Crystal record: AgTlSnCl5F (P1)

AgTlSnCl5F was built from AgTlSnF6 (P312) by replacing 83.3% of the F by Cl in an ordered pattern.

Our DFT code relaxed the cell in r2SCAN, with our DFT code's soft PAW datasets, plane waves to 500 eV, Gaussian smearing of 0.02 eV. That geometry also served for the hybrid HSE06 (our DFT code). A copy was also relaxed with PBEsol (our DFT code).

Computing times, on virtual CPUs of a shared AMD EPYC server
Method | k-points | One run
r2SCAN (our DFT code) | 5×5×5 | 2.6 min on 1 CPU
PBEsol (our DFT code) | 5×5×5 | 1.8 min on 1 CPU
LAK (VASP) | 5×5×5 | not given
HSE06 (our DFT code) | 3×3×3 | 79 s on 1 CPU
One run is the wall time to compute the 9-atom cell from scratch, at fixed geometry with those k-points, plus any analysis of its bands, orbitals and charges, which differs between methods.

Spin-orbit coupling is left out of the properties listed below, though the crystal holds Tl.

The crystal is triclinic (P1). Its primitive cell in extended XYZ format, in Å:
9
Lattice="6.5241 0.2297 -0.1138 -3.0614 5.7049 -0.3099 -0.1004 -0.4017 6.5289" pbc="T T T"
Cl 2.263 0.274 4.619
Cl 5.406 1.744 4.157
Cl 2.469 3.722 4.287
Cl 4.344 3.241 1.308
Cl 0.672 5.557 1.274
F 1.524 1.972 2.006
Ag -0.049 3.688 3.173
Sn 3.25 1.821 2.989
Tl 0.094 0.343 0.495

Property | r2SCAN | HSE06 | PBEsol
Band gap (eV) | 2.64 | 3.68 | 1.92
Formation energy (eV/atom) | −1.278 | n/a | −1.096
Volume per atom (Å³) | 27.40 | n/a | 26.99
Bulk modulus (GPa) | n/a | n/a | 12
Mean electronic permittivity | 3.19 | n/a | 3.53
Shear modulus (GPa) | n/a | n/a | 4

In r2SCAN the gap is nearly direct; the valence edge is mainly Ag d and Cl p; the conduction edge is mainly Sn s and Cl p. TASK in the program GPAW has no result, as it didn't converge within the allowed steps.

At 0 K, r2SCAN finds no imaginary vibration at the zone centre. Its r2SCAN energy of mixing from AgTlSnF6 and AgTlSnCl6 in the P312 structure is −15 meV/atom.